Crystal record: AuPdIn2 (P3m1)

AuPdIn2 was derived from AuCuIn2 (P3m1; itself made from Cu by substitution) by replacing Cu by Pd.

PBEsol: plane-wave DFT (VASP), gave the structure

Computing times, on virtual CPUs of a shared Intel Xeon server
Method | k-points | One run
PBEsol (VASP) | 13×13×4 | 61 s on 1 CPU
One run is the wall time to compute the 4-atom cell from scratch, at fixed geometry with those k-points, plus any analysis of its bands, orbitals and charges, which differs between methods.

A machine-learned potential finds that this structure, once disturbed, distorts and gains at least 80 meV per atom. In a related crystal, the mean Fermi velocity still moved on a denser k-mesh. The Fermi velocity is from interpolated bands, which at times puts it 10 to 20% too low. The density of states is a broadened average over interpolated bands, and can be 20% or more from the value at the Fermi level itself.

data_AuPdIn2
_symmetry_space_group_name_H-M 'P3m1'
_symmetry_Int_Tables_number 156
_cell_length_a 3.208
_cell_length_b 3.208
_cell_length_c 8.83
_cell_angle_alpha 90
_cell_angle_beta 90
_cell_angle_gamma 120
loop_
_atom_site_label
_atom_site_fract_x
_atom_site_fract_y
_atom_site_fract_z
Pd1 0 0 0.9974
In1 0.3333 0.6667 0.2191
In2 0 0 0.5199
Au1 0.6667 0.3333 0.7636

Formation energy (eV/atom): PBEsol gives −0.102
Volume per atom (Å³): PBEsol gives 19.67
Density of states at E_F (states/eV per atom): PBEsol gives 0.40
Mean Fermi velocity (10⁵ m/s): PBEsol gives 7.1

It has no band gap in PBEsol. The machine-learned potential MACE-MPA-0 has no result, as its cell changes shape by over a third as it relaxes.